Nb2FePt3 (R-3m)

This crystal was modelled from Hf2FePt3 (R-3m; itself made from Zr2FeCo3 by substitution) by replacing Hf by Nb.

We optimised the atoms and lattice with plane-wave PBEsol in VASP, keeping the symmetry. We then ran r2SCAN (VASP) on the result. For comparison we relaxed it with the machine-learned potential MACE-MPA-0.

Computing times, on virtual CPUs of a shared server
Method | k-points | One run
PBEsol (VASP) | 9×9×9 | 1.9 min on 6 CPUs
r2SCAN (VASP) | 9×9×9 | 3.8 min on 12 CPUs
MACE-MPA-0 | n/a | under 1 s on 1 CPU
One run is the wall time to compute the 6-atom cell from scratch, at fixed geometry with those k-points, plus any analysis of its bands, orbitals and charges, which differs between methods.

A machine-learned potential finds that this structure, once disturbed, distorts and gains at least 34 meV per atom. The density of states is a broadened average over interpolated bands, and can be 20% or more from the value at the Fermi level itself. Bulk Nb2FePt3 was computed with parallel spins. At its relaxed geometry under PBEsol, one antiparallel start ends about 80 meV per magnetic atom lower, so the moment, gap and stability given are not the ground state's.

data_Nb2FePt3
_symmetry_space_group_name_H-M 'R-3m'
_symmetry_Int_Tables_number 166
_cell_length_a 5.18
_cell_length_b 5.18
_cell_length_c 11.931
_cell_angle_alpha 90
_cell_angle_beta 90
_cell_angle_gamma 120
loop_
_atom_site_label
_atom_site_fract_x
_atom_site_fract_y
_atom_site_fract_z
Fe1 0 0 0.5
Nb1 0 0 0.124
Pt1 0 0.5 0

At 0 K, MACE-MPA-0 finds it unstable, with imaginary vibration at the zone centre (down to 51i cm⁻¹).

Property | Method and value
Formation energy (eV/atom) | PBEsol gives −0.312, MACE-MPA-0 gives −0.333
Spin moment per atom (μB) | PBEsol gives 0.43, r2SCAN gives 0.67
Volume per atom (Å³) | PBEsol gives 15.40, MACE-MPA-0 gives 16.00
Bulk modulus (GPa) | MACE-MPA-0 gives 211
Density of states at E_F (states/eV per atom) | PBEsol gives 1.30, r2SCAN gives 0.73

It has no band gap in PBEsol, and the states at the Fermi level are mainly Nb d, Fe d and Pt d.